Crystal record: ReNi5Al (P4/mmm)

ReNi5Al was modelled from MnAu5Al (P4/mmm) by replacing Au by Ni, then replacing Mn by Re.

PBEsol: plane-wave DFT (our DFT code), gave the structure
HSE06: hybrid DFT (our DFT code), relaxed for itself
PET-OMat-S: machine-learned potential, relaxed for itself

Computing times, on virtual CPUs of a shared AMD EPYC server
Method | k-points | One run
PBEsol (our DFT code) | 7×7×7 | 56 s on 1 CPU
r2SCAN (our DFT code) | 7×7×7 | 63 s on 1 CPU
TM (VASP) | 7×7×7 | not given
HSE06 (our DFT code) | 7×7×7 | 2.4 min on 16 CPUs
PET-OMat-S | n/a | under 1 s on 1 CPU
PBEsol+DMFT (w2dynamics) | 14×14×8 | not given
One run is the wall time to compute the 14-atom cell from scratch, at fixed geometry with those k-points, plus any analysis of its bands, orbitals and charges, which differs between methods. DMFT's k-points and times are for primitive cells, which can have fewer atoms, and one run covers its bands and all the iterations of its loop.

The properties listed below are for a state with no moment on Ni. HSE06 tends to make a metal's bands too wide and its moments too large, so a GGA is often nearer to measurement. The density of states is a broadened average over interpolated bands, and can be 20% or more from the value at the Fermi level itself.

data_ReNi5Al
_symmetry_space_group_name_H-M 'P4/mmm'
_symmetry_Int_Tables_number 123
_cell_length_a 3.518
_cell_length_b 3.518
_cell_length_c 6.951
_cell_angle_alpha 90
_cell_angle_beta 90
_cell_angle_gamma 90
loop_
_atom_site_label
_atom_site_fract_x
_atom_site_fract_y
_atom_site_fract_z
Al1 0.5 0.5 0.5
Re1 0 0 0
Ni1 0.5 0.5 0
Ni2 0 0.5 0.254

Property | Method and value
Formation energy (eV/atom) | PBEsol gives −0.017, HSE06 gives 0.114, PET-OMat-S gives −0.047
Volume per atom (Å³) | PBEsol gives 12.29, HSE06 gives 12.17, PET-OMat-S gives 12.52
Bulk modulus (GPa) | PBEsol gives 180, HSE06 gives 179, PET-OMat-S gives 171
Density of states within 0.4 eV of E_F (states/eV per atom) | PBEsol gives 0.89, HSE06 gives 0.64
Shear modulus (GPa) | PBEsol gives 64, HSE06 gives 44, PET-OMat-S gives 65
Debye temperature from elasticity (K) | PBEsol gives 371, HSE06 gives 308, PET-OMat-S gives 375

It has no band gap in PBEsol, and the states at the Fermi level are mainly Ni d and Re d. It has none in HSE06 either. Dynamical mean-field theory (PBEsol+DMFT in w2dynamics; U = 8.5 eV and J = 0.93 eV on Ni d) describes the paramagnet at 600 K. Such results depend on U and J. The paramagnet is a Fermi liquid. It has a mass enhancement of 1.2 and no large unscreened d moment.

At 0 K, PBEsol finds no imaginary vibration at the zone centre.